Zn2Cd3S3Te2 (C2)

Zn2Cd3S3Te2 was built from Zn5S3Se2 (C2; itself made from ZnS by substitution) by replacing Se by Te, then replacing 60% of the Zn by Cd in an ordered pattern.

How was it computed?
Our DFT code relaxed the cell in r2SCAN, with our DFT code's soft PAW datasets, plane waves to 500 eV, Gaussian smearing of 0.02 eV. That geometry also served for the hybrid HSE06 (our DFT code). A copy was also relaxed with PBEsol (our DFT code).

Computing times, on virtual CPUs of a shared AMD EPYC server
Method | k-points | One run
r2SCAN (our DFT code) | 5×5×4 | 2.8 min on 1 CPU
PBEsol (our DFT code) | 5×5×4 | 2 min on 1 CPU
GLLB-SC (GPAW) | 5×5×4 | not given
MVS (VASP) | 5×5×4 | not given
HSE06 (our DFT code) | 3×3×2 | 1.7 min on 1 CPU
DD-r2SCANH+SOC (our DFT code) | 3×3×2 | 5.7 min on 6 CPUs
One run is the wall time to compute the 10-atom cell from scratch, at fixed geometry with those k-points, plus any analysis of its bands, orbitals and charges, which differs between methods. One run of DD-r2SCANH+SOC (our DFT code) leaves out the run for its permittivity.

Spin-orbit coupling is left out of the properties listed below, though the crystal holds Te. The formation energy's elemental references include the S8 molecule.

Where are the atoms?
The crystal is monoclinic (C2). Its primitive cell in POSCAR format:
Zn2Cd3S3Te2
1.0
-2.9673 6.5514 0.0018
2.9673 6.5514 0.0018
0 -6.5474 -6.7359
S Cd Zn Te
3 3 2 2
Direct
0.4802 0.7699 0.3322
0.2301 0.5198 0.6678
0.818 0.182 0.5
0.1711 0.9744 0.7645
0.0256 0.8289 0.2355
0.5476 0.4524 0
0.811 0.5701 0.5735
0.4299 0.189 0.4265
0.6628 0.9264 0.881
0.0736 0.3372 0.119

What does the calculation predict?
Property | r2SCAN | HSE06 | PBEsol
Band gap (eV) | 1.41 | 1.87 | 0.90
Formation energy (eV/atom) | −0.724 | n/a | −0.553
Volume per atom (Å³) | 26.18 | n/a | 25.50
Mean static permittivity | 10.3 | n/a | n/a
Bulk modulus (GPa) | n/a | n/a | 56

In r2SCAN the gap is direct; the valence edge is mainly Te p and S p.

What is known of its stability?
At 0 K, r2SCAN finds no imaginary vibration at the zone centre. Its r2SCAN energy of mixing from Zn5S3Te2 and Cd5S3Te2 in the C2 structure is +9 meV/atom.